KBi2NbO6 (C2/m)

This crystal was built from KLa2NbO6 (C2/m) by replacing La by Bi.

Structure relaxed by r2SCAN in the program VASP. Also run on that structure: the hybrid HSE06 (VASP). Relaxed separately: PBEsol (VASP) and the machine-learned potential SevenNet-0.

Computing times, on virtual CPUs of a shared AMD EPYC server
Method | k-points | One run
r2SCAN (VASP) | 4×4×3 | not given
r2SCAN (GPAW) | 4×4×3 | 40 min on 8 CPUs
PBEsol (VASP) | 4×4×3 | not given
MS-PBEl (VASP) | 4×4×3 | not given
MS2 (VASP) | 4×4×3 | not given
r2SCAN50 (VASP) | 2×2×2 | not given
HSE06 (VASP) | 2×2×2 | not given
SevenNet-0 | n/a | under 1 s on 1 CPU
One run is the wall time to compute the 20-atom cell from scratch, at fixed geometry with those k-points, plus any analysis of its bands, orbitals and charges, which differs between methods.

Spin-orbit coupling is left out of the properties listed below, though the crystal holds Bi.

Property | r2SCAN | HSE06 | PBEsol | SevenNet-0
Band gap (eV) | 3.29 | 4.08 | 2.85 | n/a
Formation energy (eV/atom) | −2.023 | n/a | −1.935 | −1.854
Volume per atom (Å³) | 15.67 | n/a | 15.34 | 16.41
Harmonic-mean hole mass (m_e) | 2.08 | n/a | 1.93 | n/a

In r2SCAN the gap is indirect; the valence edge is mainly O p; the conduction edge is mainly Nb d and Bi p. r2SCAN50 typically makes a semiconductor's gap 2.2 eV too wide. The hybrid r2SCAN50 in the program VASP disagrees on the band gap, giving 6.80 eV.

At 0 K, SevenNet-0 finds it unstable, with imaginary vibration at the zone centre (down to 41i cm⁻¹).

{"space_group": "C2/m (No. 12)", "abc_angstrom": [12.671, 5.666, 9.155], "angles": [90, 107.55, 90], "sites": [["O", "4g", 0, 0.2622, 0], ["O", "4i", 0.3232, 0, 0.4717], ["O", "8j", 0.4569, 0.2344, 0.2791], ["O", "8j", 0.2393, 0.2376, 0.1608], ["K", "4i", 0.12, 0, 0.4842], ["Nb", "4i", 0.3396, 0, 0.2827], ["Bi", "4i", 0.8715, 0, 0.0798], ["Bi", "4i", 0.5842, 0, 0.1967]]}

Nb has 5 O at 1.80 to 2.00 Å.